Computed properties of WNb3Se4Te4 (P3m1)

This crystal was built from WMo3Se4Te4 (P3m1; itself made from MoTe2 by substitution) by replacing Mo by Nb.

Method
The geometry is from rVV10 (420 eV cutoff) under symmetry constraints.

Computing times, on virtual CPUs of a shared Intel Xeon (Granite Rapids) server
Method | k-points | One run
rVV10 | 10×10×1 | 1.8 min on 2 CPUs
One run is the wall time to compute the 12-atom cell from scratch, at fixed geometry with those k-points, plus any analysis of its bands, orbitals and charges, which differs between methods.

The density of states is a broadened average over interpolated bands, and can be 20% or more from the value at the Fermi level itself. The orbitals' densities at the program's own Fermi level add up to more than the rVV10 density of states. Two such values in three are over 10% too low, and some by half. The geometry comes from the rVV10 functional, which tends to make lattice constants too large, by up to about 3%.

Structure
The crystal is trigonal (P3m1). Its primitive cell in fractional coordinates:
a, b, c = 3.568, 3.568, 27.349 Å; α, β, γ = 90°, 90°, 120°
Se 0.3333 0.6667 0.9452
Se 0.6667 0.3333 0.195
Se 0.3333 0.6667 0.4276
Se 0.3333 0.6667 0.3088
Nb 0.6667 0.3333 0.8857
Nb 0.3333 0.6667 0.6185
Nb 0.3333 0.6667 0.1355
Te 0.6667 0.3333 0.6888
Te 0.3333 0.6667 0.8144
Te 0.6667 0.3333 0.5481
Te 0.6667 0.3333 0.0642
W 0.6667 0.3333 0.3682

Properties
Property | rVV10
Formation energy (eV/atom) | −0.454
Volume per atom (Å³) | 25.13
Density of states within 0.4 eV of E_F (states/eV per atom) | 0.64

It has no band gap in rVV10, and the states at the Fermi level are mainly Nb d.